Relaxed structures: SnSiGe2

One point defect at a time was put into SnSiGe2: Sn-on-Ge antisite (next to 3 Ge and 1 Sn); Sn vacancy (next to 3 Ge and 1 Sn); Ge-on-Sn antisite (next to 3 Ge and 1 Sn). The perfect cell has 32 atoms. Its lattice was held, and the atoms relaxed.

SnSiGe2 (Pm), relaxed in r2SCAN:
{"group": "Pm", "cell": {"a": 6.767, "b": 4.109, "c": 7.146, "beta": 90.11}, "sites": [["Ge", "1a", 0.0743, 0, 0.8577], ["Ge", "1a", 0.5703, 0, 0.1631], ["Ge", "1b", 0.063, 0.5, 0.3108], ["Ge", "1b", 0.4331, 0.5, 0.314], ["Si", "1a", 0.429, 0, 0.8544], ["Si", "1a", 0.9345, 0, 0.1654], ["Sn", "1b", 0.5425, 0.5, 0.6689], ["Sn", "1b", 0.9534, 0.5, 0.6657]]}

SnSiGe2 (Pm), relaxed in PBEsol:
{"group": "Pm", "cell": {"a": 6.735, "b": 4.106, "c": 7.143, "beta": 90.12}, "sites": [["Ge", "1a", 0.0739, 0, 0.8581], ["Ge", "1a", 0.5705, 0, 0.1636], ["Ge", "1b", 0.0626, 0.5, 0.3103], ["Ge", "1b", 0.4333, 0.5, 0.3135], ["Si", "1a", 0.4298, 0, 0.8545], ["Si", "1a", 0.9343, 0, 0.1661], ["Sn", "1b", 0.5417, 0.5, 0.6686], ["Sn", "1b", 0.954, 0.5, 0.6653]]}

SnSiGe2 (Pm), relaxed in r2SCAN+rVV10:
{"group": "Pm", "cell": {"a": 6.746, "b": 4.094, "c": 7.121, "beta": 90.11}, "sites": [["Ge", "1a", 0.0742, 0, 0.8578], ["Ge", "1a", 0.5704, 0, 0.1634], ["Ge", "1b", 0.0631, 0.5, 0.3107], ["Ge", "1b", 0.433, 0.5, 0.3138], ["Si", "1a", 0.4291, 0, 0.8545], ["Si", "1a", 0.9343, 0, 0.1657], ["Sn", "1b", 0.5425, 0.5, 0.6686], ["Sn", "1b", 0.9534, 0.5, 0.6654]]}

A neutral Sn-on-Ge antisite (next to 3 Ge and 1 Sn) in SnSiGe2 (Pm), 32-atom cell, relaxed in r2SCAN:
32
Lattice="-6.7604 0 -7.1395 6.7742 0 -7.1525 6.7673 -8.2186 -0.0065" pbc="T T T"
Ge 3.846 -4.103 -13.107
Si -0.469 -0.009 -13.111
Ge 7.076 -6.164 -12.076
Ge 2.942 -2.059 -12.052
Ge 0.447 -2.042 -12.072
Sn 3.658 -6.164 -9.5
Sn 6.432 -6.164 -9.525
Sn -0.303 -2.062 -9.539
Sn 3.688 -2.035 -9.535
Si 2.913 -4.079 -8.212
Ge 7.289 -4.105 -8.187
Si -3.854 -0.03 -8.206
Ge 0.522 -0.004 -8.181
Si 2.914 -0.017 -8.163
Ge 0.515 -4.102 -8.15
Si -0.476 -4.1 -5.965
Si 6.359 -4.087 -5.988
Ge 3.921 -4.008 -6.048
Ge -2.847 -0.101 -6.041
Si -0.408 -0.023 -5.981
Ge 3.839 -0.007 -5.961
Sn 2.936 -6.164 -4.906
Ge 7.186 -6.164 -4.939
Ge 9.693 -6.164 -4.902
Ge 0.44 -2.068 -4.926
Ge 2.935 -2.051 -4.906
Sn 6.487 -6.164 -2.383
Sn 3.681 -2.074 -2.389
Sn -0.309 -2.048 -2.393
Sn 3.721 -6.164 -2.247
Si 2.907 -4.093 -1.017
Ge 0.509 -0.007 -1.004

A neutral Sn-on-Ge antisite (next to 3 Ge and 1 Sn) in SnSiGe2 (Pm), 32-atom cell, relaxed in PBEsol:
32
Lattice="-6.7272 0 -7.1359 6.742 0 -7.1499 6.7346 -8.2122 -0.007" pbc="T T T"
Ge 3.828 -4.099 -13.098
Si -0.468 -0.01 -13.101
Ge 7.038 -6.159 -12.073
Ge 0.442 -2.039 -12.069
Ge 2.929 -2.055 -12.049
Sn 3.634 -6.159 -9.499
Sn 6.404 -6.159 -9.523
Sn -0.296 -2.061 -9.536
Sn 3.666 -2.033 -9.534
Si 2.905 -4.076 -8.209
Ge 7.251 -4.102 -8.182
Si -3.83 -0.03 -8.202
Ge 0.517 -0.004 -8.175
Si 2.906 -0.017 -8.159
Ge 0.51 -4.099 -8.142
Si -0.475 -4.096 -5.958
Si 6.332 -4.084 -5.981
Ge 3.906 -4.004 -6.045
Ge -2.829 -0.102 -6.038
Si -0.403 -0.022 -5.974
Ge 3.821 -0.007 -5.955
Sn 2.924 -6.159 -4.909
Ge 7.149 -6.159 -4.939
Ge 9.648 -6.159 -4.903
Ge 0.435 -2.067 -4.926
Ge 2.921 -2.051 -4.906
Sn 6.461 -6.159 -2.386
Sn 3.658 -2.073 -2.391
Sn -0.304 -2.045 -2.393
Sn 3.699 -6.159 -2.249
Si 2.899 -4.089 -1.016
Ge 0.503 -0.007 -0.999

A neutral Sn-on-Ge antisite (next to 3 Ge and 1 Sn) in SnSiGe2 (Pm), 32-atom cell, relaxed in r2SCAN+rVV10:
32
Lattice="-6.7387 0 -7.114 6.753 0 -7.1275 6.7459 -8.1878 -0.0067" pbc="T T T"
Ge 3.835 -4.087 -13.058
Si -0.468 -0.01 -13.064
Ge 7.053 -6.141 -12.035
Ge 2.931 -2.05 -12.01
Ge 0.447 -2.034 -12.03
Sn 3.647 -6.141 -9.468
Sn 6.412 -6.141 -9.493
Sn -0.301 -2.054 -9.507
Sn 3.677 -2.027 -9.504
Si 2.905 -4.064 -8.183
Ge 7.266 -4.09 -8.158
Si -3.841 -0.03 -8.176
Ge 0.52 -0.004 -8.151
Ge 0.514 -4.087 -8.121
Si 2.905 -0.017 -8.132
Si 6.34 -4.072 -5.964
Ge 3.911 -3.992 -6.025
Ge -2.835 -0.102 -6.019
Si -0.406 -0.022 -5.957
Si -0.475 -4.084 -5.943
Ge 3.828 -0.007 -5.937
Sn 2.925 -6.141 -4.89
Ge 7.164 -6.141 -4.921
Ge 9.662 -6.141 -4.885
Ge 0.439 -2.06 -4.909
Ge 2.924 -2.044 -4.889
Sn 6.466 -6.141 -2.377
Sn 3.67 -2.067 -2.384
Sn -0.309 -2.04 -2.387
Sn 3.709 -6.141 -2.24
Si 2.898 -4.077 -1.011
Ge 0.507 -0.007 -1

A neutral Sn vacancy (next to 3 Ge and 1 Sn) in SnSiGe2 (Pm), 32-atom cell, relaxed in r2SCAN:
31
Lattice="-6.7604 0 -7.1395 6.7742 0 -7.1525 6.7673 -8.2186 -0.0065" pbc="T T T"
Si 6.33 -8.174 -13.097
Ge 3.852 -4.13 -13.096
Ge 0.425 -2.056 -12.084
Ge 2.932 -2.043 -12.064
Sn 3.676 -6.164 -9.52
Sn 6.464 -6.164 -9.518
Sn -0.285 -2.212 -9.495
Sn 3.665 -2.09 -9.499
Si 2.765 -8.18 -8.19
Si 9.799 -8.147 -8.232
Ge 0.355 -4.535 -8.22
Si 2.765 -4.148 -8.19
Ge 7.377 -4.085 -8.188
Ge 0.61 -0.024 -8.181
Ge 3.844 -8.209 -6.029
Si 6.322 -8.217 -5.997
Ge 10.612 -8.198 -5.956
Ge 3.844 -4.119 -6.029
Si 6.322 -4.111 -5.997
Si -0.445 -4.154 -5.945
Ge 0.476 -6.164 -4.866
Ge 3.006 -6.164 -4.854
Ge 9.564 -6.164 -4.886
Ge 0.418 -2.053 -4.938
Ge 2.925 -2.066 -4.918
Ge 7.02 -6.164 -4.82
Sn 4.187 -6.164 -2.427
Sn 3.658 -2.019 -2.353
Sn -0.292 -1.897 -2.349
Ge 7.115 -7.793 -1.08
Si 3.024 -4.181 -1.08

A neutral Sn vacancy (next to 3 Ge and 1 Sn) in SnSiGe2 (Pm), 32-atom cell, relaxed in PBEsol:
31
Lattice="-6.7272 0 -7.1359 6.742 0 -7.1499 6.7346 -8.2122 -0.007" pbc="T T T"
Si 6.303 -8.163 -13.102
Ge 3.835 -4.135 -13.079
Ge 0.415 -2.054 -12.086
Ge 2.92 -2.038 -12.064
Sn 3.65 -6.159 -9.517
Sn 6.434 -6.159 -9.518
Sn -0.27 -2.2 -9.485
Sn 3.642 -2.096 -9.492
Ge 0.292 -4.585 -8.256
Si 2.711 -8.169 -8.19
Si 9.786 -8.121 -8.233
Si 2.711 -4.149 -8.19
Ge 7.364 -4.092 -8.177
Ge 0.63 -0.014 -8.17
Ge 3.824 -8.2 -6.04
Si 6.295 -8.198 -5.989
Si -0.439 -4.156 -5.952
Ge 3.824 -4.118 -6.04
Si 6.295 -4.12 -5.989
Ge 10.562 -8.184 -5.943
Ge 0.487 -6.159 -4.87
Ge 9.493 -6.159 -4.881
Ge 0.408 -2.052 -4.943
Ge 2.912 -2.068 -4.921
Ge 3.016 -6.159 -4.836
Ge 6.944 -6.159 -4.737
Sn 4.289 -6.159 -2.425
Sn 3.635 -2.01 -2.35
Sn -0.278 -1.906 -2.342
Ge 7.019 -7.733 -1.12
Si 3.044 -4.197 -1.083

A neutral Sn vacancy (next to 3 Ge and 1 Sn) in SnSiGe2 (Pm), 32-atom cell, relaxed in r2SCAN+rVV10:
31
Lattice="-6.7387 0 -7.114 6.753 0 -7.1275 6.7459 -8.1878 -0.0067" pbc="T T T"
Si 6.309 -8.14 -13.051
Ge 3.838 -4.12 -13.045
Ge 0.422 -2.048 -12.044
Ge 2.922 -2.035 -12.025
Sn 3.667 -6.141 -9.489
Sn 6.446 -6.141 -9.483
Sn -0.281 -2.204 -9.46
Sn 3.655 -2.087 -9.468
Si 2.744 -8.147 -8.163
Si 9.781 -8.11 -8.208
Ge 0.336 -4.544 -8.202
Si 2.744 -4.135 -8.163
Ge 7.363 -4.07 -8.157
Ge 0.617 -0.024 -8.15
Ge 3.832 -8.179 -6.013
Si 6.302 -8.181 -5.973
Ge 3.832 -4.103 -6.013
Si 6.302 -4.101 -5.973
Ge 10.577 -8.162 -5.931
Si -0.444 -4.142 -5.924
Ge 9.518 -6.141 -4.863
Ge 2.915 -2.059 -4.904
Ge 0.415 -2.046 -4.923
Ge 0.482 -6.141 -4.847
Ge 3.002 -6.141 -4.836
Ge 6.973 -6.141 -4.76
Sn 4.217 -6.141 -2.429
Sn 3.648 -2.007 -2.347
Sn -0.288 -1.89 -2.34
Ge 7.075 -7.738 -1.088
Si 3.028 -4.172 -1.08

A neutral Ge-on-Sn antisite (next to 3 Ge and 1 Sn) in SnSiGe2 (Pm), 32-atom cell, relaxed in r2SCAN:
32
Lattice="-6.7604 0 -7.1395 6.7742 0 -7.1525 6.7673 -8.2186 -0.0065" pbc="T T T"
Si 6.336 -8.189 -13.148
Ge 3.866 -4.117 -13.119
Ge 2.939 -2.051 -12.052
Ge 0.431 -2.033 -12.09
Sn 3.694 -6.164 -9.515
Sn 6.474 -6.164 -9.537
Sn -0.309 -2.05 -9.536
Sn 3.669 -2.068 -9.511
Si 2.874 -8.201 -8.199
Si 9.712 -8.208 -8.198
Ge 0.458 -4.201 -8.243
Si 2.874 -4.127 -8.199
Ge 7.305 -8.211 -8.149
Ge 7.305 -4.117 -8.149
Ge 10.626 -8.21 -5.979
Si -0.438 -4.139 -5.996
Ge 3.855 -4.11 -5.997
Ge -2.912 0.001 -5.99
Si 6.327 -8.212 -5.943
Si 6.327 -4.116 -5.943
Ge 0.455 -6.164 -4.92
Ge 2.967 -6.164 -4.887
Ge 9.674 -6.164 -4.891
Ge 0.425 -2.076 -4.944
Ge 2.932 -2.058 -4.906
Ge 7.157 -6.164 -4.806
Sn 3.802 -6.164 -2.363
Ge 6.46 -6.164 -2.388
Sn -0.316 -2.059 -2.39
Sn 3.662 -2.041 -2.365
Ge 7.219 -8.127 -1.104
Si 2.938 -4.12 -1.045

A neutral Ge-on-Sn antisite (next to 3 Ge and 1 Sn) in SnSiGe2 (Pm), 32-atom cell, relaxed in PBEsol:
32
Lattice="-6.7272 0 -7.1359 6.742 0 -7.1499 6.7346 -8.2122 -0.007" pbc="T T T"
Si 6.306 -8.183 -13.141
Ge 3.85 -4.114 -13.109
Ge 0.428 -2.032 -12.089
Ge 2.928 -2.05 -12.05
Sn 3.672 -6.159 -9.513
Sn 6.447 -6.159 -9.537
Sn 3.646 -2.067 -9.508
Sn -0.302 -2.047 -9.534
Si 2.863 -8.195 -8.193
Si 9.673 -8.201 -8.194
Ge 0.451 -4.197 -8.239
Si 2.863 -4.123 -8.193
Ge 7.268 -8.204 -8.143
Ge 7.268 -4.115 -8.143
Ge 10.578 -8.204 -5.973
Si -0.436 -4.135 -5.991
Ge 3.839 -4.107 -5.992
Ge -2.895 0 -5.985
Si 6.296 -8.204 -5.936
Si 6.296 -4.114 -5.936
Ge 0.452 -6.159 -4.923
Ge 2.956 -6.159 -4.888
Ge 9.627 -6.159 -4.895
Ge 0.42 -2.074 -4.946
Ge 2.92 -2.056 -4.907
Ge 7.119 -6.159 -4.807
Sn 3.78 -6.159 -2.364
Ge 6.431 -6.159 -2.39
Sn -0.31 -2.06 -2.391
Sn 3.639 -2.039 -2.365
Ge 7.178 -8.121 -1.103
Si 2.93 -4.118 -1.044

A neutral Ge-on-Sn antisite (next to 3 Ge and 1 Sn) in SnSiGe2 (Pm), 32-atom cell, relaxed in r2SCAN+rVV10:
32
Lattice="-6.7387 0 -7.114 6.753 0 -7.1275 6.7459 -8.1878 -0.0067" pbc="T T T"
Si 6.315 -8.158 -13.101
Ge 3.855 -4.102 -13.07
Ge 0.431 -2.025 -12.048
Ge 2.929 -2.044 -12.01
Sn 3.684 -6.141 -9.484
Sn 6.455 -6.141 -9.506
Sn 3.658 -2.061 -9.479
Sn -0.307 -2.041 -9.504
Si 2.864 -8.17 -8.169
Si 9.683 -8.176 -8.169
Ge 0.455 -4.186 -8.215
Si 2.864 -4.111 -8.169
Ge 7.282 -8.18 -8.119
Ge 7.282 -4.102 -8.119
Ge 10.594 -8.18 -5.956
Si -0.438 -4.123 -5.974
Ge 3.844 -4.094 -5.974
Ge -2.902 0 -5.967
Si 6.306 -8.18 -5.919
Si 6.306 -4.101 -5.919
Ge 0.455 -6.141 -4.903
Ge 2.958 -6.141 -4.87
Ge 9.642 -6.141 -4.875
Ge 0.424 -2.069 -4.927
Ge 2.922 -2.05 -4.889
Ge 7.134 -6.141 -4.788
Sn 3.791 -6.141 -2.357
Ge 6.44 -6.141 -2.382
Sn -0.315 -2.053 -2.383
Sn 3.651 -2.033 -2.359
Ge 7.194 -8.096 -1.101
Si 2.93 -4.105 -1.041
